Relaxed structures: SbSI

A uniaxial stress strained SbSI along [010]. Positive strain is tensile. Indices refer to the conventional cell of the ordered crystal (Pnma). The atoms and the rest of the lattice relaxed, so that the only stress is the imposed one.

SbSI (Pnma), relaxed in rev-vdW-DF2 (Quantum ESPRESSO):
{"group": "Pnma", "cell": {"a": 8.591, "b": 4.095, "c": 10.262}, "sites": [["I", "4c", 0.011, 0.25, 0.6717], ["S", "4c", 0.1569, 0.75, 0.9536], ["Sb", "4c", 0.1207, 0.25, 0.1238]]}

SbSI (Pnma), relaxed in LDA (VASP):
{"group": "Pnma", "cell": {"a": 8.295, "b": 4.02, "c": 9.949}, "sites": [["I", "4c", 0.0111, 0.25, 0.6692], ["S", "4c", 0.1592, 0.75, 0.951], ["Sb", "4c", 0.1284, 0.25, 0.1245]]}

SbSI (Pnma), -1.2% uniaxial strain along [010], relaxed in r2SCAN+D3(BJ) (VASP):
{"group": "Pnma", "cell": {"a": 8.66, "b": 4.032, "c": 10.303}, "sites": [["I", "4c", 0.0122, 0.25, 0.6732], ["S", "4c", 0.1544, 0.75, 0.9556], ["Sb", "4c", 0.1158, 0.25, 0.1247]]}

SbSI (Pnma), -1.2% uniaxial strain along [010], relaxed in rev-vdW-DF2 (Quantum ESPRESSO):
{"group": "Pnma", "cell": {"a": 8.608, "b": 4.045, "c": 10.322}, "sites": [["I", "4c", 0.0131, 0.25, 0.6715], ["S", "4c", 0.1572, 0.75, 0.9533], ["Sb", "4c", 0.1203, 0.25, 0.1241]]}

SbSI (Pnma), -1.2% uniaxial strain along [010], relaxed in LDA (VASP):
{"group": "Pnma", "cell": {"a": 8.318, "b": 3.971, "c": 10.012}, "sites": [["I", "4c", 0.0134, 0.25, 0.669], ["S", "4c", 0.1594, 0.75, 0.9508], ["Sb", "4c", 0.1276, 0.25, 0.1248]]}

SbSI (Pnma), -1.2% uniaxial strain along [010], relaxed in r2SCAN+rVV10 (VASP):
{"group": "Pnma", "cell": {"a": 8.658, "b": 4.038, "c": 10.301}, "sites": [["I", "4c", 0.0114, 0.25, 0.6729], ["S", "4c", 0.1544, 0.75, 0.9549], ["Sb", "4c", 0.1168, 0.25, 0.1243]]}

SbSI (Pnma), +1.2% uniaxial strain along [010], relaxed in r2SCAN+D3(BJ) (VASP):
{"group": "Pnma", "cell": {"a": 8.626, "b": 4.13, "c": 10.19}, "sites": [["I", "4c", 0.008, 0.25, 0.6737], ["S", "4c", 0.154, 0.75, 0.956], ["Sb", "4c", 0.1167, 0.25, 0.1241]]}

SbSI (Pnma), +1.2% uniaxial strain along [010], relaxed in rev-vdW-DF2 (Quantum ESPRESSO):
{"group": "Pnma", "cell": {"a": 8.574, "b": 4.143, "c": 10.204}, "sites": [["I", "4c", 0.0089, 0.25, 0.6719], ["S", "4c", 0.1567, 0.75, 0.9538], ["Sb", "4c", 0.1212, 0.25, 0.1235]]}

SbSI (Pnma), +1.2% uniaxial strain along [010], relaxed in LDA (VASP):
{"group": "Pnma", "cell": {"a": 8.269, "b": 4.068, "c": 9.882}, "sites": [["I", "4c", 0.0086, 0.25, 0.6693], ["S", "4c", 0.1589, 0.75, 0.951], ["Sb", "4c", 0.1294, 0.25, 0.124]]}

SbSI (Pnma), +1.2% uniaxial strain along [010], relaxed in r2SCAN+rVV10 (VASP):
{"group": "Pnma", "cell": {"a": 8.617, "b": 4.136, "c": 10.186}, "sites": [["I", "4c", 0.0071, 0.25, 0.6734], ["S", "4c", 0.154, 0.75, 0.9553], ["Sb", "4c", 0.1181, 0.25, 0.1236]]}

SbSI (Pnma), +2.4% uniaxial strain along [010], relaxed in r2SCAN+D3(BJ) (VASP):
{"group": "Pnma", "cell": {"a": 8.608, "b": 4.179, "c": 10.133}, "sites": [["I", "4c", 0.0059, 0.25, 0.6739], ["S", "4c", 0.1538, 0.75, 0.9563], ["Sb", "4c", 0.1172, 0.25, 0.1237]]}

SbSI (Pnma), +2.4% uniaxial strain along [010], relaxed in rev-vdW-DF2 (Quantum ESPRESSO):
{"group": "Pnma", "cell": {"a": 8.56, "b": 4.193, "c": 10.137}, "sites": [["I", "4c", 0.0066, 0.25, 0.672], ["S", "4c", 0.1564, 0.75, 0.954], ["Sb", "4c", 0.1217, 0.25, 0.1233]]}

SbSI (Pnma), +2.4% uniaxial strain along [010], relaxed in LDA (VASP):
{"group": "Pnma", "cell": {"a": 8.246, "b": 4.116, "c": 9.813}, "sites": [["I", "4c", 0.006, 0.25, 0.6694], ["S", "4c", 0.1586, 0.75, 0.951], ["Sb", "4c", 0.1304, 0.25, 0.1235]]}

SbSI (Pnma), +2.4% uniaxial strain along [010], relaxed in r2SCAN+rVV10 (VASP):
{"group": "Pnma", "cell": {"a": 8.599, "b": 4.185, "c": 10.128}, "sites": [["I", "4c", 0.0051, 0.25, 0.6736], ["S", "4c", 0.1539, 0.75, 0.9556], ["Sb", "4c", 0.1185, 0.25, 0.1233]]}

SbSI (Pnma), +2.4% uniaxial strain along [010], other dimensions held, relaxed in r2SCAN+D3(BJ) (VASP):
{"group": "Pnma", "cell": {"a": 8.645, "b": 4.179, "c": 10.244}, "sites": [["I", "4c", 0.0077, 0.25, 0.6758], ["S", "4c", 0.1539, 0.75, 0.9578], ["Sb", "4c", 0.115, 0.25, 0.1236]]}

SbSI (Pnma), +2.4% uniaxial strain along [010], other dimensions held, relaxed in rev-vdW-DF2 (Quantum ESPRESSO):
{"group": "Pnma", "cell": {"a": 8.592, "b": 4.193, "c": 10.268}, "sites": [["I", "4c", 0.0087, 0.25, 0.6742], ["S", "4c", 0.1567, 0.75, 0.9559], ["Sb", "4c", 0.1191, 0.25, 0.1231]]}

SbSI (Pnma), +2.4% uniaxial strain along [010], other dimensions held, relaxed in LDA (VASP):
{"group": "Pnma", "cell": {"a": 8.297, "b": 4.116, "c": 9.945}, "sites": [["I", "4c", 0.0093, 0.25, 0.6714], ["S", "4c", 0.159, 0.75, 0.9535], ["Sb", "4c", 0.1267, 0.25, 0.124]]}

SbSI (Pnma), +2.4% uniaxial strain along [010], other dimensions held, relaxed in r2SCAN+rVV10 (VASP):
{"group": "Pnma", "cell": {"a": 8.635, "b": 4.185, "c": 10.246}, "sites": [["I", "4c", 0.0069, 0.25, 0.6756], ["S", "4c", 0.154, 0.75, 0.9572], ["Sb", "4c", 0.1162, 0.25, 0.1231]]}
